Crystal record: TiMoCN (Cm)

The starting structure is that of TaN (P-62m), with half of the N replaced by C and Ta replaced by equal parts of Ti and Mo in one ordered arrangement.

PBEsol: plane-wave DFT (VASP), gave the structure
SevenNet-0: machine-learned potential, relaxed for itself

Computing times, on virtual CPUs of a shared server
Method | k-points | One run
PBEsol (VASP) | 8×8×6 | 3 min on 6 CPUs
SCAN (VASP) | 8×8×6 | 2.8 min on 16 CPUs
SevenNet-0 | n/a | under 1 s on 1 CPU
One run is the wall time to compute the 12-atom cell from scratch, at fixed geometry with those k-points, plus any analysis of its bands, orbitals and charges, which differs between methods.

The density of states is a broadened average over interpolated bands, and can be 20% or more from the value at the Fermi level itself. The formation energy's elemental references include diamond-cubic C.

The crystal is monoclinic (Cm). Its primitive cell in POSCAR format:
TiMoCN
1.0
2.5648 4.416 0
-5.1068 0.0001 0
-0.0029 0.0051 5.64
C N Ti Mo
3 3 3 3
Direct
0.0001 0.6157 0.0054
0.6157 0.0001 0.0054
0.3905 0.3905 0.4969
0.3938 0.3938 0.0042
0.0001 0.6066 0.4969
0.6066 0.0001 0.4969
0.9855 0.9855 0.496
0.6659 0.3338 0.7482
0.3338 0.6659 0.7482
0.0088 0.0088 0.9994
0.666 0.3331 0.2512
0.3331 0.666 0.2512

At 0 K, SevenNet-0 finds it unstable, with imaginary vibration in a supercell of 48 atoms (down to 36i cm⁻¹).

Method | Formation energy (eV/atom) | Volume per atom (Å³) | Bulk modulus (GPa) | Density of states within 0.4 eV of E_F (states/eV per atom)
PBEsol | −0.654 | 10.60 | n/a | 0.39
SevenNet-0 | −0.553 | 10.94 | 237 | n/a

It has no band gap in PBEsol, and the states at the Fermi level are mainly Ti d and Mo d. Local-orbital LDA in the program SIESTA disagrees on the formation energy, giving −0.884 eV/atom.